Relaxed structures: BaPbTi2O6

In BaPbTi2O6, every Ti atom was replaced by Zr or Sn. Each began in the structure of BaPbTi2O6, and the atoms and the lattice relaxed within its symmetry.

BaPbZr2O6 (I4mm), held on the lattice of BaPbTi2O6, relaxed in PBEsol (VASP):
{"group": "I4mm", "cell": {"a": 5.554, "c": 8.226}, "sites": [["Ba", "2a", 0, 0, 0.0291], ["O", "4b", 0, 0.5, 0.0229], ["O", "8c", 0.243, 0.243, 0.7478], ["Pb", "2a", 0, 0, 0.5533], ["Zr", "4b", 0, 0.5, 0.2854]]}
